Relaxed structures: SnSbF

Hydrostatic pressure was applied to SnSbF. The atoms and the lattice relaxed at each pressure.

SnSbF (P-6m2), unstable to distortion according to a learned potential, relaxed in PBE+D3(BJ) (Quantum ESPRESSO):
{"group": "P-6m2", "cell": {"a": 4.547, "c": 3.421}, "sites": [["F", "1f", "2/3", "1/3", 0.5], ["Sb", "1c", "1/3", "2/3", 0], ["Sn", "1b", 0, 0, 0.5]]}

SnSbF (P-6m2), at 2 GPa, relaxed in PBE+D3(BJ) (Quantum ESPRESSO):
{"group": "P-6m2", "cell": {"a": 4.506, "c": 3.388}, "sites": [["F", "1f", "2/3", "1/3", 0.5], ["Sb", "1c", "1/3", "2/3", 0], ["Sn", "1b", 0, 0, 0.5]]}

SnSbF (P-6m2), at 4 GPa, relaxed in PBE+D3(BJ) (Quantum ESPRESSO):
{"group": "P-6m2", "cell": {"a": 4.471, "c": 3.359}, "sites": [["F", "1f", "2/3", "1/3", 0.5], ["Sb", "1c", "1/3", "2/3", 0], ["Sn", "1b", 0, 0, 0.5]]}

SnSbF (P-6m2), at 8 GPa, relaxed in PBE+D3(BJ) (Quantum ESPRESSO):
{"group": "P-6m2", "cell": {"a": 4.412, "c": 3.308}, "sites": [["F", "1f", "2/3", "1/3", 0.5], ["Sb", "1c", "1/3", "2/3", 0], ["Sn", "1b", 0, 0, 0.5]]}
